Relaxed structures: GeSi2C2

Biaxial strain was applied to GeSi2C2 in the (0001) plane. Positive strain is tensile. Indices refer to the conventional cell of the ordered crystal (R3m). The atoms and the rest of the lattice relaxed, so that the only stress is the imposed one.

GeSi2C2 (R3m), -0.8% biaxial strain in the (0001) plane, relaxed in PBEsol (VASP):
{"group": "R3m", "cell": {"a": 3.181, "c": 41.793}, "sites": [["C", "3a", 0, 0, 0.1054], ["C", "3a", 0, 0, 0.2925], ["C", "3a", 0, 0, 0.5022], ["C", "3a", 0, 0, 0.8994], ["Ge", "3a", 0, 0, 0.4551], ["Ge", "3a", 0, 0, 0.8518], ["Si", "3a", 0, 0, 0.0606], ["Si", "3a", 0, 0, 0.2469], ["Si", "3a", 0, 0, 0.6398], ["Si", "3a", 0, 0, 0.6962]]}

GeSi2C2 (R3m), +0.8% biaxial strain in the (0001) plane, relaxed in PBEsol (VASP):
{"group": "R3m", "cell": {"a": 3.232, "c": 41.512}, "sites": [["C", "3a", 0, 0, 0.1053], ["C", "3a", 0, 0, 0.2928], ["C", "3a", 0, 0, 0.5023], ["C", "3a", 0, 0, 0.8996], ["Ge", "3a", 0, 0, 0.4548], ["Ge", "3a", 0, 0, 0.8516], ["Si", "3a", 0, 0, 0.0601], ["Si", "3a", 0, 0, 0.2469], ["Si", "3a", 0, 0, 0.6399], ["Si", "3a", 0, 0, 0.6967]]}

GeSi2C2 (R3m), +1.6% biaxial strain in the (0001) plane, relaxed in PBEsol (VASP):
{"group": "R3m", "cell": {"a": 3.258, "c": 41.371}, "sites": [["C", "3a", 0, 0, 0.1003], ["C", "3a", 0, 0, 0.4977], ["C", "3a", 0, 0, 0.707], ["C", "3a", 0, 0, 0.8947], ["Ge", "3a", 0, 0, 0.1484], ["Ge", "3a", 0, 0, 0.5453], ["Si", "3a", 0, 0, 0.3031], ["Si", "3a", 0, 0, 0.3601], ["Si", "3a", 0, 0, 0.7531], ["Si", "3a", 0, 0, 0.9401]]}

GeSi2C2 (R3m), +1.6% biaxial strain in the (0001) plane, other dimensions held, relaxed in PBEsol (VASP):
{"group": "R3m", "cell": {"a": 3.258, "c": 41.684}, "sites": [["C", "3a", 0, 0, 0.1004], ["C", "3a", 0, 0, 0.4978], ["C", "3a", 0, 0, 0.7071], ["C", "3a", 0, 0, 0.8947], ["Ge", "3a", 0, 0, 0.1484], ["Ge", "3a", 0, 0, 0.5453], ["Si", "3a", 0, 0, 0.3031], ["Si", "3a", 0, 0, 0.3601], ["Si", "3a", 0, 0, 0.7531], ["Si", "3a", 0, 0, 0.94]]}
